Crystal record: Cu10InPb (Pmmm)

Cu10InPb was modelled from Pt5Sn (Cmmm) by making a 1 + 1 superlattice of Sn and Pb (010) planes, then replacing Sn by In, then replacing Pt by Cu.

Method
Structure relaxed by r2SCAN in our DFT code. Also run on that structure: the hybrid HSE06 (our DFT code). Relaxed separately: the machine-learned potential MACE-MPA-0.

Computing times, on virtual CPUs of a shared Intel Xeon server
Method | k-points | One run
r2SCAN (our DFT code) | 8×8×3 | 1.8 min on 2 CPUs
r2SCAN (VASP) | 8×8×3 | not given
HSE06 (our DFT code) | 8×8×3 | 3.1 min on 8 CPUs
MACE-MPA-0 | n/a | under 1 s on 1 CPU
One run is the wall time to compute the 12-atom cell from scratch, at fixed geometry with those k-points, plus any analysis of its bands, orbitals and charges, which differs between methods.

HSE06 tends to make a metal's bands too wide and its moments too large, so a GGA is often nearer to measurement. The density of states is a broadened average over interpolated bands, and can be 20% or more from the value at the Fermi level itself.

Structure
The crystal is orthorhombic (Pmmm). Its primitive cell in extended XYZ format, in Å:
12
Lattice="3.8775 0 0 0 3.9021 0 0 0 10.6498" pbc="T T T"
Pb 1.939 1.951 0
In 1.939 0 5.325
Cu 0 0 0
Cu 0 1.951 5.325
Cu 0 0 3.489
Cu 0 1.951 8.694
Cu 0 1.951 1.956
Cu 0 0 7.161
Cu 1.939 0 1.934
Cu 1.939 1.951 7.122
Cu 1.939 1.951 3.528
Cu 1.939 0 8.716

Stability
In r2SCAN it is unstable against its elements.

Properties
Property | r2SCAN | HSE06 | MACE-MPA-0
Formation energy (eV/atom) | 0.106 | n/a | 0.100
Volume per atom (Å³) | 13.43 | n/a | 13.92
Density of states within 0.4 eV of E_F (states/eV per atom) | 0.27 | 0.22 | n/a

It has no band gap in r2SCAN. It has none in HSE06 either.